Relaxed structures: NbPd2

Hydrostatic pressure was applied to NbPd2. The atoms and the lattice relaxed at each pressure.

NbPd2 (Immm), at 2 GPa, relaxed in r2SCAN (our DFT code):
{"group": "Immm", "cell": {"a": 2.816, "b": 3.92, "c": 8.387}, "sites": [["Nb", "2a", 0, 0, 0], ["Pd", "4i", 0, 0, 0.3336]]}

NbPd2 (Immm), at 2 GPa, relaxed in PBEsol (our DFT code):
{"group": "Immm", "cell": {"a": 2.791, "b": 3.905, "c": 8.322}, "sites": [["Nb", "2a", 0, 0, 0], ["Pd", "4i", 0, 0, 0.3336]]}

NbPd2 (Immm), at 2 GPa, relaxed in LDA (VASP):
{"group": "Immm", "cell": {"a": 2.768, "b": 3.887, "c": 8.263}, "sites": [["Nb", "2a", 0, 0, 0], ["Pd", "4i", 0, 0, 0.3334]]}

NbPd2 (Immm), at 2 GPa, relaxed in TM (VASP):
{"group": "Immm", "cell": {"a": 2.801, "b": 3.917, "c": 8.353}, "sites": [["Nb", "2a", 0, 0, 0], ["Pd", "4i", 0, 0, 0.3334]]}

NbPd2 (Immm), at 2 GPa, relaxed in r2SCAN+SOC (our DFT code):
{"group": "Immm", "cell": {"a": 2.817, "b": 3.92, "c": 8.387}, "sites": [["Nb", "2a", 0, 0, 0], ["Pd", "4i", 0, 0, 0.3336]]}

NbPd2 (Immm), at 2 GPa, relaxed in HSE06 (our DFT code):
{"group": "Immm", "cell": {"a": 2.818, "b": 3.896, "c": 8.363}, "sites": [["Nb", "2a", 0, 0, 0], ["Pd", "4i", 0, 0, 0.3338]]}

NbPd2 (Immm), at 4 GPa, relaxed in r2SCAN (our DFT code):
{"group": "Immm", "cell": {"a": 2.805, "b": 3.912, "c": 8.36}, "sites": [["Nb", "2a", 0, 0, 0], ["Pd", "4i", 0, 0, 0.3335]]}

NbPd2 (Immm), at 4 GPa, relaxed in PBEsol (our DFT code):
{"group": "Immm", "cell": {"a": 2.781, "b": 3.897, "c": 8.298}, "sites": [["Nb", "2a", 0, 0, 0], ["Pd", "4i", 0, 0, 0.3335]]}

NbPd2 (Immm), at 4 GPa, relaxed in LDA (VASP):
{"group": "Immm", "cell": {"a": 2.759, "b": 3.879, "c": 8.241}, "sites": [["Nb", "2a", 0, 0, 0], ["Pd", "4i", 0, 0, 0.3334]]}

NbPd2 (Immm), at 4 GPa, relaxed in TM (VASP):
{"group": "Immm", "cell": {"a": 2.791, "b": 3.908, "c": 8.328}, "sites": [["Nb", "2a", 0, 0, 0], ["Pd", "4i", 0, 0, 0.3333]]}

NbPd2 (Immm), at 4 GPa, relaxed in r2SCAN+SOC (our DFT code):
{"group": "Immm", "cell": {"a": 2.806, "b": 3.912, "c": 8.36}, "sites": [["Nb", "2a", 0, 0, 0], ["Pd", "4i", 0, 0, 0.3335]]}

NbPd2 (Immm), at 4 GPa, relaxed in HSE06 (our DFT code):
{"group": "Immm", "cell": {"a": 2.807, "b": 3.89, "c": 8.336}, "sites": [["Nb", "2a", 0, 0, 0], ["Pd", "4i", 0, 0, 0.3337]]}

NbPd2 (Immm), at 6 GPa, relaxed in LDA (VASP):
{"group": "Immm", "cell": {"a": 2.75, "b": 3.871, "c": 8.219}, "sites": [["Nb", "2a", 0, 0, 0], ["Pd", "4i", 0, 0, 0.3333]]}

NbPd2 (Immm), at 6 GPa, relaxed in TM (VASP):
{"group": "Immm", "cell": {"a": 2.782, "b": 3.9, "c": 8.304}, "sites": [["Nb", "2a", 0, 0, 0], ["Pd", "4i", 0, 0, 0.3332]]}

NbPd2 (Immm), at 6 GPa, relaxed in r2SCAN+SOC (our DFT code):
{"group": "Immm", "cell": {"a": 2.796, "b": 3.904, "c": 8.335}, "sites": [["Nb", "2a", 0, 0, 0], ["Pd", "4i", 0, 0, 0.3334]]}
